Relaxed structures: LuSi2

Biaxial strain was applied to LuSi2 in the (0001) plane. Positive strain is tensile. The atoms and the rest of the lattice relaxed, so that the only stress is the imposed one.

LuSi2 (P6/mmm), +0.5% biaxial strain in the (0001) plane, relaxed in PBE (GPAW):
{"group": "P6/mmm", "cell": {"a": 4.117, "c": 3.767}, "sites": [["Lu", "1a", 0, 0, 0], ["Si", "2d", "1/3", "2/3", 0.5]]}

LuSi2 (P6/mmm), +1% biaxial strain in the (0001) plane, relaxed in PBE (GPAW):
{"group": "P6/mmm", "cell": {"a": 4.137, "c": 3.753}, "sites": [["Lu", "1a", 0, 0, 0], ["Si", "2d", "1/3", "2/3", 0.5]]}

LuSi2 (P6/mmm), +1.5% biaxial strain in the (0001) plane, relaxed in PBE (GPAW):
{"group": "P6/mmm", "cell": {"a": 4.158, "c": 3.742}, "sites": [["Lu", "1a", 0, 0, 0], ["Si", "2d", "1/3", "2/3", 0.5]]}

LuSi2 (P6/mmm), +1.5% biaxial strain in the (0001) plane, other dimensions held, relaxed in PBE (GPAW):
{"group": "P6/mmm", "cell": {"a": 4.158, "c": 3.783}, "sites": [["Lu", "1a", 0, 0, 0], ["Si", "2d", "1/3", "2/3", 0.5]]}
